Relaxed structures: SnZrGe2Si2N8

In SnZrGe2Si2N8, one Ge atom in 6 (site 1 of 2) was replaced by B, Al or Sb. All runs used one cell of 42 atoms, in which the atoms and the lattice relaxed.

B substituting for Ge (site 1 of 2) in SnZrGe2Si2N8 (Pm), 1 in 6, spin-polarized, relaxed in PBE:
42
Lattice="8.1981 0 -0.0414 -4.0632 0 -7.161 0 9.3335 0" pbc="T T T"
N 1.704 3.111 -7.176
N 1.833 6.264 -7.165
N 1.833 9.292 -7.165
Sn 1.635 1.534 -5.983
Sn 1.635 4.688 -5.983
Sn 1.619 7.778 -5.885
Zr -1.871 1.543 -5.604
Zr -1.871 4.679 -5.604
Zr -1.681 7.778 -5.287
N 5.305 3.111 -4.955
N 5.34 6.229 -4.897
N 5.34 9.327 -4.897
N 0.004 1.415 -4.759
N 0.004 4.808 -4.759
N 3.047 1.545 -4.504
N 3.047 4.677 -4.504
N 3.116 7.778 -4.524
N 0.19 7.778 -4.382
Si 3.801 3.111 -4.1
Si 3.818 6.234 -4.069
Si 3.818 9.322 -4.069
Ge 0.31 1.447 -2.904
Ge 0.31 4.775 -2.904
B 0.355 7.778 -2.823
N -1.358 7.778 -2.458
N 6.709 1.542 -2.374
N 1.138 3.111 -2.419
N 4.061 3.111 -2.399
N 6.709 4.681 -2.374
N 4.061 6.25 -2.358
N 4.061 9.306 -2.358
N 1.082 6.429 -2.315
N 1.082 9.127 -2.315
Ge 5.841 3.111 -1.85
Ge 5.882 6.278 -1.849
Ge 5.882 9.278 -1.849
Si 2.594 3.111 -1.422
Si 2.588 6.293 -1.351
Si 2.588 9.263 -1.351
N 2.507 1.544 -0.535
N 2.507 4.678 -0.535
N 2.653 7.778 -0.317

Al substituting for Ge (site 1 of 2) in SnZrGe2Si2N8 (Pm), 1 in 6, spin-polarized, relaxed in PBE:
42
Lattice="8.3008 0 0.0067 -4.1562 0 -7.2025 0 9.4344 0" pbc="T T T"
N 1.757 0.002 -7.192
N 1.764 3.145 -7.194
N 1.757 6.288 -7.192
Sn 1.644 1.572 -5.979
Sn 1.644 4.718 -5.979
Sn 1.608 7.862 -5.976
Zr -1.847 1.573 -5.5
Zr -1.847 4.716 -5.5
Zr -1.865 7.862 -5.532
N 5.368 0.008 -4.897
N 5.371 3.145 -4.898
N 5.368 6.282 -4.897
N 0.056 1.597 -4.694
N 0.056 4.693 -4.694
N 0.014 7.862 -4.731
N 3.093 1.576 -4.529
N 3.093 4.713 -4.529
N 3.091 7.862 -4.54
Si 3.838 3.145 -4.088
Si 3.831 6.291 -4.088
Si 3.831 9.433 -4.088
Al 0.291 7.862 -2.864
Ge 0.321 1.561 -2.835
Ge 0.321 4.729 -2.835
N 4.073 0.012 -2.372
N 6.745 1.569 -2.405
N 4.081 3.145 -2.368
N 6.745 4.72 -2.405
N 4.073 6.277 -2.372
N 6.738 7.862 -2.381
N 1.16 0.008 -2.285
N 1.16 6.282 -2.285
N 1.154 3.145 -2.249
Ge 5.879 3.145 -1.831
Ge 5.869 6.307 -1.833
Ge 5.869 9.417 -1.833
Si 2.634 0.009 -1.337
Si 2.661 3.145 -1.304
Si 2.634 6.28 -1.337
N 2.645 1.578 -0.401
N 2.645 4.712 -0.401
N 2.616 7.862 -0.438

Sb substituting for Ge (site 1 of 2) in SnZrGe2Si2N8 (Pm), 1 in 6, relaxed in PBE:
42
Lattice="8.3486 0 0.0435 -4.2128 0 -7.2172 0 9.5471 0" pbc="T T T"
N 1.762 3.182 -7.185
Sn 1.648 7.956 -6.064
Sn 1.619 1.597 -5.966
Sn 1.619 4.767 -5.966
Zr -2.001 7.956 -5.629
Zr -1.855 1.589 -5.417
Zr -1.855 4.775 -5.417
N -0.068 7.956 -4.963
N 5.341 0.004 -4.897
N 5.341 6.361 -4.897
N 5.393 3.182 -4.843
N 0.058 1.599 -4.658
N 0.058 4.766 -4.658
N 3.085 1.605 -4.516
N 3.085 4.76 -4.516
N 3.012 7.956 -4.481
Si 3.818 0.019 -4.081
Si 3.836 3.182 -4.072
Si 3.818 6.346 -4.081
Sb 0.369 7.956 -2.937
Ge 0.3 1.66 -2.823
Ge 0.3 4.705 -2.823
N 4.078 0.033 -2.361
N 6.739 1.609 -2.436
N 6.739 4.756 -2.436
N 4.078 6.332 -2.361
N 6.665 7.956 -2.42
N 4.07 3.182 -2.343
N 1.176 0.184 -2.151
N 1.146 3.182 -2.156
N 1.176 6.18 -2.151
Ge 5.872 0.023 -1.831
Ge 5.868 3.182 -1.808
Ge 5.872 6.341 -1.831
Si 2.692 0.06 -1.274
Si 2.692 6.305 -1.274
Si 2.686 3.182 -1.235
N 2.594 7.956 -0.492
N 2.724 1.609 -0.319
N 2.724 4.756 -0.319
N 6.024 0.033 0.005
N 6.024 6.332 0.005
